Relaxed structures: VNiP

In VNiP, one P atom in 9 (3-fold site) was replaced by O, As or Se. All runs used one cell of 27 atoms, in which the atoms and the lattice relaxed.

VNiP (P-62m), relaxed in r2SCAN:
{"group": "P-62m", "cell": {"a": 5.796, "c": 3.544}, "sites": [["Ni", "3g", 0, 0.7449, 0.5], ["P", "1a", 0, 0, 0], ["P", "2d", "1/3", "2/3", 0.5], ["V", "3f", 0, 0.4075, 0]]}

VNiP (P-62m), relaxed in PBEsol:
{"group": "P-62m", "cell": {"a": 5.782, "c": 3.516}, "sites": [["Ni", "3g", 0, 0.7455, 0.5], ["P", "1a", 0, 0, 0], ["P", "2d", "1/3", "2/3", 0.5], ["V", "3f", 0, 0.4088, 0]]}

VNiP (started in P-62m), relaxed in HSE06:
{"group": "P31m", "cell": {"a": 5.725, "c": 3.589}, "sites": [["Ni", "3c", 0, 0.7447, 0.4999], ["P", "1a", 0, 0, 0.9998], ["P", "2b", "1/3", "2/3", 0.5002], ["V", "3c", 0, 0.4072, 0]]}

O substituting for P (3-fold site) in VNiP (P-62m), 1 in 9, relaxed in r2SCAN:
{"group": "R3", "cell": {"a": 10.065, "c": 10.631}, "sites": [["Ni", "9b", 0.1622, 0.4065, 0.8453], ["Ni", "9b", 0.1654, 0.415, 0.1694], ["Ni", "9b", 0.1763, 0.4217, 0.5003], ["O", "3a", 0, 0, 0.0793], ["P", "3a", 0, 0, 0.499], ["P", "3a", 0, 0, 0.822], ["P", "9b", 0.0007, 0.6722, 0.1685], ["P", "9b", 0.0059, 0.3357, 0.6719], ["V", "9b", 0.057, 0.8665, 0.0097], ["V", "9b", 0.0619, 0.8605, 0.6627], ["V", "9b", 0.0638, 0.8655, 0.3388]]}

O substituting for P (3-fold site) in VNiP (P-62m), 1 in 9, relaxed in PBEsol:
{"group": "R3", "cell": {"a": 10.039, "c": 10.542}, "sites": [["Ni", "9b", 0.1624, 0.4066, 0.8441], ["Ni", "9b", 0.1657, 0.4155, 0.1688], ["Ni", "9b", 0.1754, 0.4211, 0.5008], ["O", "3a", 0, 0, 0.083], ["P", "3a", 0, 0, 0.498], ["P", "3a", 0, 0, 0.8243], ["P", "9b", 0.0003, 0.6708, 0.1685], ["P", "9b", 0.0049, 0.3347, 0.6714], ["V", "9b", 0.0567, 0.8676, 0.0105], ["V", "9b", 0.0606, 0.8615, 0.663], ["V", "9b", 0.0627, 0.8634, 0.3378]]}

O substituting for P (3-fold site) in VNiP (P-62m), 1 in 9, relaxed in HSE06:
{"group": "R3", "cell": {"a": 10.017, "c": 10.6}, "sites": [["Ni", "9b", 0.1638, 0.4092, 0.1766], ["Ni", "9b", 0.1661, 0.4158, 0.5028], ["Ni", "9b", 0.1768, 0.4246, 0.8356], ["O", "3a", 0, 0, 0.4088], ["P", "3a", 0, 0, 0.1537], ["P", "3a", 0, 0, 0.8295], ["P", "9b", 0.0035, 0.3357, 0.0051], ["P", "9b", 0.0052, 0.6673, 0.1685], ["V", "9b", 0.0591, 0.8664, 0.3419], ["V", "9b", 0.064, 0.8611, 0.996], ["V", "9b", 0.0657, 0.8578, 0.6762]]}

As substituting for P (3-fold site) in VNiP (P-62m), 1 in 9, relaxed in r2SCAN:
{"group": "R3", "cell": {"a": 10.088, "c": 10.661}, "sites": [["As", "3a", 0, 0, 0.1675], ["Ni", "9b", 0.1653, 0.4113, 0.8327], ["Ni", "9b", 0.1699, 0.4194, 0.1666], ["Ni", "9b", 0.1715, 0.4195, 0.5006], ["P", "3a", 0, 0, 0.4985], ["P", "3a", 0, 0, 0.8341], ["P", "9b", 0.0005, 0.667, 0.1668], ["P", "9b", 0.001, 0.3342, 0.3333], ["V", "9b", 0.0612, 0.8648, 0.6661], ["V", "9b", 0.0624, 0.8591, 0.3353], ["V", "9b", 0.063, 0.8607, 0.9987]]}

As substituting for P (3-fold site) in VNiP (P-62m), 1 in 9, relaxed in PBEsol:
{"group": "R3", "cell": {"a": 10.063, "c": 10.575}, "sites": [["As", "3a", 0, 0, 0.5007], ["Ni", "9b", 0.1653, 0.4112, 0.1661], ["Ni", "9b", 0.1694, 0.419, 0.4999], ["Ni", "9b", 0.171, 0.4191, 0.8338], ["P", "3a", 0, 0, 0.1674], ["P", "3a", 0, 0, 0.832], ["P", "9b", 0.0005, 0.6671, 0.5001], ["P", "9b", 0.001, 0.3341, 0.6666], ["V", "9b", 0.0604, 0.8645, 0.9994], ["V", "9b", 0.0616, 0.8594, 0.6687], ["V", "9b", 0.0621, 0.8608, 0.3319]]}

Se substituting for P (3-fold site) in VNiP (P-62m), 1 in 9, relaxed in r2SCAN:
{"group": "R3", "cell": {"a": 10.088, "c": 10.681}, "sites": [["Ni", "9b", 0.1653, 0.411, 0.1658], ["Ni", "9b", 0.1695, 0.4191, 0.5001], ["Ni", "9b", 0.1714, 0.4194, 0.8339], ["P", "3a", 0, 0, 0.1679], ["P", "3a", 0, 0, 0.8315], ["P", "9b", 0.001, 0.6668, 0.5001], ["P", "9b", 0.0016, 0.3344, 0.6666], ["Se", "3a", 0, 0, 0.5006], ["V", "9b", 0.061, 0.8652, 0.9995], ["V", "9b", 0.0619, 0.8581, 0.6689], ["V", "9b", 0.0634, 0.8596, 0.3316]]}

Se substituting for P (3-fold site) in VNiP (P-62m), 1 in 9, relaxed in PBEsol:
{"group": "R3", "cell": {"a": 10.071, "c": 10.568}, "sites": [["Ni", "9b", 0.1651, 0.4106, 0.8328], ["Ni", "9b", 0.1691, 0.4185, 0.1667], ["Ni", "9b", 0.171, 0.419, 0.5003], ["P", "3a", 0, 0, 0.4985], ["P", "3a", 0, 0, 0.8343], ["P", "9b", 0.0008, 0.6667, 0.1668], ["P", "9b", 0.0014, 0.3344, 0.3333], ["Se", "3a", 0, 0, 0.1673], ["V", "9b", 0.0603, 0.8649, 0.6661], ["V", "9b", 0.0613, 0.8594, 0.3354], ["V", "9b", 0.0622, 0.8606, 0.9986]]}

Se substituting for P (3-fold site) in VNiP (P-62m), 1 in 9, relaxed in HSE06:
{"group": "R3", "cell": {"a": 9.922, "c": 10.924}, "sites": [["Ni", "9b", 0.166, 0.4129, 0.8324], ["Ni", "9b", 0.1696, 0.4199, 0.1666], ["Ni", "9b", 0.1713, 0.4196, 0.5009], ["P", "3a", 0, 0, 0.499], ["P", "3a", 0, 0, 0.834], ["P", "9b", 0.0013, 0.667, 0.1667], ["P", "9b", 0.0021, 0.3349, 0.3334], ["Se", "3a", 0, 0, 0.1669], ["V", "9b", 0.0606, 0.8635, 0.6666], ["V", "9b", 0.0611, 0.8563, 0.3348], ["V", "9b", 0.0632, 0.8579, 0.9986]]}
